Relaxed structures: MgGa2SnN4

In MgGa2SnN4, every Sn atom was replaced by Si or Pb. Each began in the structure of MgGa2SnN4, and the atoms and the lattice relaxed within its symmetry.

MgGa2PbN4 (Pmm2), relaxed in PBEsol (Quantum ESPRESSO):
{"group": "Pmm2", "cell": {"a": 3.332, "b": 6.652, "c": 4.748}, "sites": [["Ga", "2g", 0, 0.2683, 0.0008], ["Mg", "1d", 0.5, 0.5, 0.4895], ["N", "1a", 0, 0, 0.2096], ["N", "1b", 0, 0.5, 0.2369], ["N", "2h", 0.5, 0.2614, 0.7763], ["Pb", "1c", 0.5, 0, 0.5097]]}

MgGa2PbN4 (Pmm2), held on the lattice of MgGa2SnN4, relaxed in r2SCAN (VASP):
{"group": "Pmm2", "cell": {"a": 3.294, "b": 6.601, "c": 4.667}, "sites": [["Ga", "2g", 0, 0.2696, 0.0013], ["Mg", "1d", 0.5, 0.5, 0.4909], ["N", "1a", 0, 0, 0.2051], ["N", "1b", 0, 0.5, 0.2414], ["N", "2h", 0.5, 0.2626, 0.7754], ["Pb", "1c", 0.5, 0, 0.5093]]}

MgGa2PbN4 (Pmm2), held on the lattice of MgGa2SnN4, relaxed in PBEsol (Quantum ESPRESSO):
{"group": "Pmm2", "cell": {"a": 3.291, "b": 6.598, "c": 4.666}, "sites": [["Ga", "2g", 0, 0.2689, 0.0012], ["Mg", "1d", 0.5, 0.5, 0.4908], ["N", "1a", 0, 0, 0.2064], ["N", "1b", 0, 0.5, 0.2398], ["N", "2h", 0.5, 0.2617, 0.7757], ["Pb", "1c", 0.5, 0, 0.5092]]}
